Relaxed structures: GePb2Si2C4Sn

A uniaxial stress strained GePb2Si2C4Sn along [001]. Positive strain is tensile. Indices refer to the conventional cell of the ordered crystal (P1). The atoms and the rest of the lattice relaxed, so that the only stress is the imposed one.

GePb2Si2C4Sn (P1), relaxed in HSE06 (our DFT code):
10
Lattice="-6.1853 -0.0051 0.0054 4.1021 4.6479 -0.0994 0.8827 -2.2795 -5.5154" pbc="T T T"
Sn -5.249 -2.261 -5.466
C 2.904 2.574 -5.092
Si 1.755 1.11 -4.681
C 0.063 1.552 -3.858
Pb -0.877 -0.52 -3.32
Ge -3.381 -0.061 -2.958
Si -0.115 2.603 -2.212
C -1.82 3.208 -1.672
Pb -3.2 1.544 -0.984
C 0.744 2.085 -0.581

GePb2Si2C4Sn (P1), relaxed in OFR2 (VASP):
10
Lattice="-6.2136 -0.0036 0.0019 4.1197 4.6654 -0.0971 0.8841 -2.2891 -5.5305" pbc="T T T"
Sn -5.275 -2.268 -5.484
C 2.914 2.565 -5.106
Si 1.758 1.107 -4.688
C 0.065 1.567 -3.868
Pb -0.889 -0.522 -3.332
Ge -3.401 -0.058 -2.969
Si -0.112 2.617 -2.223
C -1.819 3.225 -1.678
Pb -3.215 1.551 -0.986
C 0.736 2.097 -0.582

GePb2Si2C4Sn (P1), -1% uniaxial strain along [001], relaxed in HSE06 (our DFT code):
10
Lattice="-6.1234 0.0031 0.0162 4.0551 4.6525 -0.1118 0.8866 -2.2795 -5.5263" pbc="T T T"
Sn -5.181 -2.252 -5.467
C 2.878 2.583 -5.11
Si 1.745 1.114 -4.696
C 0.065 1.56 -3.866
Pb -0.858 -0.517 -3.327
Ge -3.348 -0.053 -2.957
Si -0.111 2.61 -2.221
C -1.806 3.222 -1.674
Pb -3.165 1.55 -0.984
C 0.735 2.089 -0.585

GePb2Si2C4Sn (P1), -1% uniaxial strain along [001], relaxed in PBEsol (our DFT code):
10
Lattice="-6.1319 0.0083 0.0119 4.0567 4.6588 -0.114 0.886 -2.2791 -5.5262" pbc="T T T"
Sn -5.187 -2.243 -5.468
C 2.877 2.579 -5.115
Si 1.738 1.12 -4.704
C 0.067 1.576 -3.867
Pb -0.862 -0.513 -3.326
Ge -3.367 -0.049 -2.97
Si -0.11 2.611 -2.225
C -1.799 3.235 -1.678
Pb -3.168 1.559 -0.984
C 0.724 2.095 -0.588

GePb2Si2C4Sn (P1), -1% uniaxial strain along [001], relaxed in r2SCAN (our DFT code):
10
Lattice="-6.1568 0.0022 0.0099 4.0778 4.6757 -0.1093 0.8855 -2.2888 -5.5406" pbc="T T T"
Sn -5.215 -2.261 -5.487
C 2.889 2.577 -5.122
Si 1.747 1.116 -4.706
C 0.071 1.58 -3.875
Pb -0.874 -0.518 -3.337
Ge -3.376 -0.053 -2.972
Si -0.109 2.628 -2.229
C -1.803 3.24 -1.683
Pb -3.18 1.556 -0.991
C 0.726 2.106 -0.588

GePb2Si2C4Sn (P1), -1% uniaxial strain along [001], relaxed in OFR2 (VASP):
10
Lattice="-6.1516 0.0046 0.0133 4.0726 4.6707 -0.1104 0.8886 -2.2889 -5.5423" pbc="T T T"
Sn -5.206 -2.258 -5.486
C 2.889 2.576 -5.126
Si 1.749 1.111 -4.704
C 0.067 1.575 -3.877
Pb -0.87 -0.518 -3.339
Ge -3.368 -0.05 -2.968
Si -0.107 2.625 -2.232
C -1.804 3.24 -1.681
Pb -3.179 1.558 -0.986
C 0.726 2.101 -0.587

GePb2Si2C4Sn (P1), -0.5% uniaxial strain along [001], relaxed in HSE06 (our DFT code):
10
Lattice="-6.1544 -0.0011 0.0107 4.0787 4.6503 -0.1055 0.8845 -2.2795 -5.5209" pbc="T T T"
Sn -5.215 -2.257 -5.466
C 2.891 2.579 -5.101
Si 1.75 1.112 -4.689
C 0.064 1.556 -3.862
Pb -0.867 -0.518 -3.324
Ge -3.364 -0.057 -2.958
Si -0.113 2.607 -2.216
C -1.813 3.215 -1.673
Pb -3.182 1.547 -0.984
C 0.74 2.087 -0.583

GePb2Si2C4Sn (P1), -0.5% uniaxial strain along [001], relaxed in PBEsol (our DFT code):
10
Lattice="-6.1629 0.004 0.006 4.0804 4.6562 -0.1069 0.8835 -2.2795 -5.5203" pbc="T T T"
Sn -5.222 -2.248 -5.467
C 2.89 2.573 -5.104
Si 1.742 1.118 -4.696
C 0.066 1.572 -3.863
Pb -0.872 -0.515 -3.322
Ge -3.384 -0.053 -2.97
Si -0.113 2.607 -2.22
C -1.806 3.228 -1.676
Pb -3.187 1.556 -0.984
C 0.729 2.093 -0.585

GePb2Si2C4Sn (P1), -0.5% uniaxial strain along [001], relaxed in r2SCAN (our DFT code):
10
Lattice="-6.1879 -0.0018 0.0044 4.1013 4.6732 -0.1029 0.8834 -2.2889 -5.535" pbc="T T T"
Sn -5.249 -2.266 -5.487
C 2.902 2.572 -5.113
Si 1.752 1.114 -4.699
C 0.07 1.576 -3.871
Pb -0.883 -0.519 -3.334
Ge -3.393 -0.057 -2.973
Si -0.112 2.625 -2.224
C -1.811 3.233 -1.682
Pb -3.197 1.553 -0.991
C 0.731 2.105 -0.585

GePb2Si2C4Sn (P1), -0.5% uniaxial strain along [001], relaxed in OFR2 (VASP):
10
Lattice="-6.1827 0.0003 0.0075 4.0963 4.6681 -0.1036 0.8862 -2.2891 -5.5364" pbc="T T T"
Sn -5.241 -2.263 -5.485
C 2.902 2.571 -5.116
Si 1.753 1.109 -4.696
C 0.066 1.571 -3.872
Pb -0.879 -0.52 -3.336
Ge -3.385 -0.054 -2.968
Si -0.109 2.621 -2.227
C -1.811 3.232 -1.679
Pb -3.197 1.555 -0.986
C 0.731 2.099 -0.584

GePb2Si2C4Sn (P1), +0.5% uniaxial strain along [001], relaxed in HSE06 (our DFT code):
10
Lattice="-6.2162 -0.0089 0.0003 4.1253 4.6459 -0.0937 0.8811 -2.2793 -5.51" pbc="T T T"
Sn -5.282 -2.265 -5.464
C 2.918 2.57 -5.084
Si 1.76 1.108 -4.674
C 0.063 1.549 -3.854
Pb -0.886 -0.521 -3.317
Ge -3.397 -0.064 -2.959
Si -0.118 2.6 -2.209
C -1.828 3.202 -1.671
Pb -3.217 1.541 -0.984
C 0.749 2.083 -0.579

GePb2Si2C4Sn (P1), +0.5% uniaxial strain along [001], relaxed in PBEsol (our DFT code):
10
Lattice="-6.2248 -0.0038 -0.0056 4.1271 4.6511 -0.0937 0.8791 -2.2796 -5.5084" pbc="T T T"
Sn -5.29 -2.257 -5.465
C 2.916 2.563 -5.085
Si 1.751 1.114 -4.68
C 0.064 1.564 -3.854
Pb -0.891 -0.518 -3.316
Ge -3.417 -0.061 -2.971
Si -0.118 2.6 -2.211
C -1.821 3.214 -1.674
Pb -3.222 1.549 -0.984
C 0.738 2.09 -0.581

GePb2Si2C4Sn (P1), +0.5% uniaxial strain along [001], relaxed in r2SCAN (our DFT code):
10
Lattice="-6.2501 -0.0092 -0.0064 4.1479 4.6686 -0.0909 0.8799 -2.2886 -5.5239" pbc="T T T"
Sn -5.317 -2.274 -5.485
C 2.929 2.562 -5.095
Si 1.762 1.11 -4.684
C 0.069 1.569 -3.862
Pb -0.903 -0.522 -3.327
Ge -3.426 -0.064 -2.974
Si -0.117 2.618 -2.216
C -1.826 3.221 -1.68
Pb -3.233 1.547 -0.992
C 0.739 2.101 -0.581

GePb2Si2C4Sn (P1), +0.5% uniaxial strain along [001], relaxed in OFR2 (VASP):
10
Lattice="-6.2448 -0.0075 -0.0037 4.1431 4.6628 -0.0909 0.8822 -2.2888 -5.5246" pbc="T T T"
Sn -5.309 -2.272 -5.483
C 2.927 2.561 -5.097
Si 1.763 1.104 -4.68
C 0.065 1.564 -3.863
Pb -0.899 -0.523 -3.329
Ge -3.417 -0.061 -2.969
Si -0.114 2.614 -2.219
C -1.826 3.218 -1.677
Pb -3.233 1.548 -0.986
C 0.74 2.095 -0.58

GePb2Si2C4Sn (P1), +1% uniaxial strain along [001], relaxed in HSE06 (our DFT code):
10
Lattice="-6.2471 -0.0125 -0.0048 4.1484 4.6437 -0.0882 0.8797 -2.2789 -5.5045" pbc="T T T"
Sn -5.315 -2.268 -5.463
C 2.931 2.566 -5.075
Si 1.766 1.107 -4.667
C 0.062 1.546 -3.85
Pb -0.896 -0.522 -3.314
Ge -3.414 -0.068 -2.959
Si -0.12 2.597 -2.205
C -1.836 3.196 -1.671
Pb -3.235 1.538 -0.984
C 0.753 2.082 -0.578

GePb2Si2C4Sn (P1), +1% uniaxial strain along [001], relaxed in PBEsol (our DFT code):
10
Lattice="-6.2558 -0.0074 -0.0113 4.1502 4.6486 -0.0875 0.8771 -2.2795 -5.5024" pbc="T T T"
Sn -5.324 -2.261 -5.464
C 2.929 2.558 -5.075
Si 1.756 1.112 -4.672
C 0.063 1.561 -3.849
Pb -0.9 -0.519 -3.312
Ge -3.433 -0.064 -2.972
Si -0.121 2.597 -2.207
C -1.829 3.208 -1.673
Pb -3.24 1.547 -0.984
C 0.742 2.088 -0.579

GePb2Si2C4Sn (P1), +1% uniaxial strain along [001], relaxed in r2SCAN (our DFT code):
10
Lattice="-6.2812 -0.0127 -0.0117 4.1709 4.6663 -0.0853 0.8785 -2.2883 -5.5184" pbc="T T T"
Sn -5.35 -2.277 -5.483
C 2.942 2.558 -5.086
Si 1.767 1.108 -4.677
C 0.068 1.566 -3.858
Pb -0.912 -0.523 -3.324
Ge -3.443 -0.067 -2.975
Si -0.119 2.615 -2.212
C -1.833 3.215 -1.679
Pb -3.25 1.544 -0.992
C 0.743 2.1 -0.579

GePb2Si2C4Sn (P1), +1% uniaxial strain along [001], relaxed in OFR2 (VASP):
10
Lattice="-6.2759 -0.0111 -0.0092 4.1663 4.6601 -0.0849 0.8804 -2.2884 -5.5185" pbc="T T T"
Sn -5.343 -2.276 -5.482
C 2.94 2.556 -5.087
Si 1.768 1.103 -4.673
C 0.064 1.56 -3.859
Pb -0.908 -0.524 -3.325
Ge -3.434 -0.064 -2.97
Si -0.117 2.611 -2.215
C -1.834 3.212 -1.676
Pb -3.251 1.546 -0.986
C 0.744 2.093 -0.578

GePb2Si2C4Sn (P1), +1% uniaxial strain along [001], other dimensions held, relaxed in HSE06 (our DFT code):
10
Lattice="-6.2471 -0.0052 0.0054 4.1431 4.6482 -0.0994 0.8914 -2.2796 -5.5152" pbc="T T T"
Sn -5.304 -2.262 -5.464
C 2.936 2.572 -5.092
Si 1.772 1.111 -4.68
C 0.067 1.552 -3.859
Pb -0.889 -0.519 -3.319
Ge -3.409 -0.062 -2.96
Si -0.12 2.605 -2.211
C -1.836 3.206 -1.674
Pb -3.235 1.546 -0.983
C 0.752 2.086 -0.582

GePb2Si2C4Sn (P1), +1% uniaxial strain along [001], other dimensions held, relaxed in PBEsol (our DFT code):
10
Lattice="-6.2558 0 0.0002 4.1448 4.6536 -0.1002 0.89 -2.2796 -5.5144" pbc="T T T"
Sn -5.311 -2.253 -5.465
C 2.934 2.566 -5.095
Si 1.763 1.117 -4.687
C 0.069 1.568 -3.86
Pb -0.893 -0.516 -3.318
Ge -3.428 -0.058 -2.973
Si -0.121 2.605 -2.214
C -1.829 3.219 -1.677
Pb -3.24 1.554 -0.982
C 0.74 2.092 -0.584

GePb2Si2C4Sn (P1), +1% uniaxial strain along [001], other dimensions held, relaxed in r2SCAN (our DFT code):
10
Lattice="-6.2812 -0.0057 -0.0011 4.1659 4.671 -0.0969 0.8903 -2.2887 -5.5295" pbc="T T T"
Sn -5.338 -2.27 -5.484
C 2.947 2.565 -5.104
Si 1.774 1.113 -4.69
C 0.073 1.573 -3.868
Pb -0.905 -0.52 -3.329
Ge -3.438 -0.062 -2.975
Si -0.119 2.623 -2.219
C -1.833 3.225 -1.683
Pb -3.25 1.551 -0.99
C 0.741 2.104 -0.584

GePb2Si2C4Sn (P1), +1% uniaxial strain along [001], other dimensions held, relaxed in OFR2 (VASP):
10
Lattice="-6.2759 -0.0037 0.0019 4.1609 4.6656 -0.0971 0.893 -2.2891 -5.5307" pbc="T T T"
Sn -5.331 -2.268 -5.483
C 2.945 2.563 -5.107
Si 1.774 1.108 -4.687
C 0.069 1.567 -3.869
Pb -0.901 -0.521 -3.331
Ge -3.429 -0.059 -2.971
Si -0.116 2.619 -2.222
C -1.834 3.223 -1.68
Pb -3.25 1.553 -0.985
C 0.742 2.097 -0.583
